Relaxed structures: SrMoO3

In SrMoO3, every Mo atom was replaced by Ti, V or Sn. Each began in the structure of SrMoO3, and the atoms and the lattice relaxed within its symmetry.

SrMoO3 (Pm-3m), unstable to distortion according to a learned potential, relaxed in PBE (Quantum ESPRESSO):
{"group": "Pm-3m", "cell": {"a": 3.997}, "sites": [["Mo", "1a", 0, 0, 0], ["O", "3d", 0, 0, 0.5], ["Sr", "1b", 0.5, 0.5, 0.5]]}

SrVO3 (Pm-3m), spin-polarized, unstable to distortion according to a learned potential, relaxed in PBE (Quantum ESPRESSO):
{"group": "Pm-3m", "cell": {"a": 3.86}, "sites": [["O", "3d", 0, 0, 0.5], ["Sr", "1b", 0.5, 0.5, 0.5], ["V", "1a", 0, 0, 0]]}

SrVO3 (Pm-3m), held on the lattice of SrMoO3, spin-polarized, relaxed in PBE (Quantum ESPRESSO):
{"group": "Pm-3m", "cell": {"a": 3.997}, "sites": [["O", "3d", 0, 0, 0.5], ["Sr", "1b", 0.5, 0.5, 0.5], ["V", "1a", 0, 0, 0]]}
